Computed properties of Ba3AlO5 (I4/mcm)

The starting structure is a calculated one from the Alexandria database (agm005937814).

How was it computed?
Our DFT code relaxed the cell in r2SCAN, with our DFT code's soft PAW datasets, plane waves to 500 eV, Gaussian smearing of 0.1 eV. A copy was also relaxed with the hybrid HSE06 (our DFT code) and PBEsol (our DFT code).

Computing times, on virtual CPUs of a shared AMD EPYC server
Method | k-points | One run
r2SCAN (our DFT code) | 7×7×7 | 2.4 min on 1 CPU
PBEsol (our DFT code) | 7×7×7 | 92 s on 1 CPU
SCAN (VASP) | 7×7×7 | not given
HSE06 (our DFT code) | 7×7×7 | 55 s on 16 CPUs
HISS (our DFT code) | 7×7×7 | 62 s on 16 CPUs
One run is the wall time to compute the 18-atom cell from scratch, at fixed geometry with those k-points, plus any analysis of its bands, orbitals and charges, which differs between methods.

HSE06 tends to make a metal's bands too wide and its moments too large, so a GGA is often nearer to measurement. The density of states is a broadened average over interpolated bands, and can be 20% or more from the value at the Fermi level itself.

Where are the atoms?
The crystal is tetragonal (I4/mcm). Its primitive cell in extended XYZ format, in Å:
18
Lattice="-3.6096 3.6096 5.8388 3.6096 -3.6096 5.8388 3.6096 3.6096 -5.8388" pbc="T T T"
O 0 0 0
O 0 0 5.839
O 0.971 4.581 4.025
O 2.638 -0.971 1.813
O 2.638 0.971 4.025
O 0.971 2.638 1.813
O -0.971 2.638 4.025
O 4.581 0.971 1.813
O 4.581 -0.971 4.025
O -0.971 4.581 1.813
Al 0 3.61 2.919
Al 3.61 0 2.919
Ba 0 0 2.919
Ba 0 0 8.758
Ba 1.276 4.885 0
Ba 2.334 -1.276 5.839
Ba 2.334 1.276 0
Ba 1.276 2.334 5.839

What is known of its stability?
At 0 K, r2SCAN finds no imaginary vibration at the zone centre.

What does the calculation predict?
Property | r2SCAN | HSE06 | PBEsol
Formation energy (eV/atom) | −2.831 | −2.560 | −2.663
Volume per atom (Å³) | 16.91 | 16.84 | 16.40
Bulk modulus (GPa) | n/a | n/a | 78
Density of states within 0.4 eV of E_F (states/eV per atom) | 0.78 | 0.57 | 0.79

It has no band gap in r2SCAN, and the states at the Fermi level are mainly O p. It has none in HSE06 or HISS either.